Monoclinic ScSb3Se3Te3 from first principles

This crystal was built from BiSb3Se3Te3 (Cm; itself made from Sb2Te3 by substitution) by replacing Bi by Sc.

We optimised the atoms and lattice with plane-wave PBE+D3(BJ) in VASP, keeping the symmetry.

Computing times, on virtual CPUs of a shared server
Method | k-points | One run
PBE+D3(BJ) (VASP) | 8×8×4 | 3.1 min on 6 CPUs
One run is the wall time to compute the 10-atom cell from scratch, at fixed geometry with those k-points, plus any analysis of its bands, orbitals and charges, which differs between methods.

A machine-learned potential finds that this structure, once disturbed, distorts and gains at least 85 meV per atom. Spin-orbit coupling is left out of the properties listed below, though the crystal holds Te.

The crystal is monoclinic (Cm). Its primitive cell in extended XYZ format, in Å:
10
Lattice="7.0126 -1.9986 0.2037 7.0126 1.9986 0.2037 -0.6342 0 10.1366" pbc="T T T"
Se 11.147 0 3.651
Se 5.893 0 7.152
Se 8.249 0 10.06
Sb 13.644 0 2.555
Sb 3.034 0 1.895
Sb 10.354 0 8.292
Te 1.987 0 6.475
Te 7.564 0 4.171
Te 4.645 0 10.214
Sc -0.196 0 8.391

Sc has 1 Sb at 3.51, 4 Se at 2.63 to 2.86 and 1 Te at 2.90 Å.

Method | Band gap (eV) | Formation energy (eV/atom) | Volume per atom (Å³)
PBE+D3(BJ) | 0.37 | −0.416 | 28.47

In PBE+D3(BJ) the gap is indirect.